Tetragonal CoNi3Cu3 from first principles

The starting structure is that of Cu (Fm-3m), with 1/7 of the Cu replaced by Co and 3/7 of the Cu replaced by Ni in one ordered arrangement.

The geometry is from PBEsol (VASP, 500 eV cutoff) under symmetry constraints. Single-point runs followed with r2SCAN (VASP). Values from the machine-learned potential MACE-MPA-0 follow a separate relaxation.

Computing times, on virtual CPUs of a shared Intel Xeon server
Method | k-points | One run
PBEsol (VASP) | 16×16×16 | not given
r2SCAN (VASP) | 16×16×16 | not given
MACE-MPA-0 | n/a | under 1 s on 1 CPU
PBEsol+DMFT (w2dynamics) | 14×14×14 | 12 min on 16 CPUs
One run is the wall time to compute the 7-atom cell from scratch, at fixed geometry with those k-points, plus any analysis of its bands, orbitals and charges, which differs between methods. DMFT's k-points and times are for primitive cells, which can have fewer atoms, and one run covers its bands and all the iterations of its loop.

The density of states is a broadened average over interpolated bands, and can be 20% or more from the value at the Fermi level itself. The spins were started parallel, and another order may lie lower. The k-mesh alone can make changes of about 3% in the density of states, so its trend here is hardly resolved.

Tetragonal, I4mm (No. 107), with a = 2.459 Å, c = 24.979 Å
Co 2a (0, 0, 0.5724)
Ni 2a (0, 0, 0.7174), 2a (0, 0, 0.2856), 2a (0, 0, 0.8539)
Cu 2a (0, 0, 0.9998), 2a (0, 0, 0.1452), 2a (0, 0, 0.4257)

Property | PBEsol | MACE-MPA-0 | r2SCAN
Formation energy (eV/atom) | 0.065 | 0.062 | n/a
Spin moment per atom (μB) | 0.44 | n/a | 0.53
Volume per atom (Å³) | 10.78 | 11.39 | n/a
Bulk modulus (GPa) | n/a | 169 | n/a
Density of states at E_F (states/eV per atom) | 1.12 | n/a | 0.75

It has no band gap in PBEsol, and the states at the Fermi level are mainly Ni d and Co d. In Quantum ESPRESSO, PBEsol converged to another spin state. Dynamical mean-field theory (PBEsol+DMFT in w2dynamics; U = 7.3 eV and J = 0.88 eV on Co d; U = 8.5 eV and J = 0.93 eV on Ni d) describes the paramagnet at 600 K. Such results depend on U and J. The paramagnet is a metal whose quasiparticles are damped, so its mass enhancement is rough. It has a mass enhancement of 2.6 and unscreened d moments of up to 1.2 μB.

At 0 K, MACE-MPA-0 finds no imaginary vibration at the zone centre. In PBEsol it is unstable against its elements.